Relaxed structures: Pt2Al3

Biaxial strain was applied to Pt2Al3 in the (0001) plane. Positive strain is tensile. The atoms and the rest of the lattice relaxed, so that the only stress is the imposed one.

Pt2Al3 (P-3m1), -0.8% biaxial strain in the (0001) plane, relaxed in PBEsol:
{"group": "P-3m1", "cell": {"a": 4.174, "c": 5.208}, "sites": [["Al", "1a", 0, 0, 0], ["Al", "2d", "1/3", "2/3", 0.6457], ["Pt", "2d", "1/3", "2/3", 0.1654]]}

Pt2Al3 (P-3m1), -1.6% biaxial strain in the (0001) plane, relaxed in PBEsol:
{"group": "P-3m1", "cell": {"a": 4.14, "c": 5.247}, "sites": [["Al", "1a", 0, 0, 0], ["Al", "2d", "1/3", "2/3", 0.6448], ["Pt", "2d", "1/3", "2/3", 0.1667]]}

Pt2Al3 (P-3m1), -2.4% biaxial strain in the (0001) plane, relaxed in PBEsol:
{"group": "P-3m1", "cell": {"a": 4.106, "c": 5.282}, "sites": [["Al", "1a", 0, 0, 0], ["Al", "2d", "1/3", "2/3", 0.6437], ["Pt", "2d", "1/3", "2/3", 0.1679]]}

Pt2Al3 (P-3m1), -2.4% biaxial strain in the (0001) plane, other dimensions held, relaxed in PBEsol:
{"group": "P-3m1", "cell": {"a": 4.106, "c": 5.178}, "sites": [["Al", "1a", 0, 0, 0], ["Al", "2d", "1/3", "2/3", 0.6443], ["Pt", "2d", "1/3", "2/3", 0.1659]]}
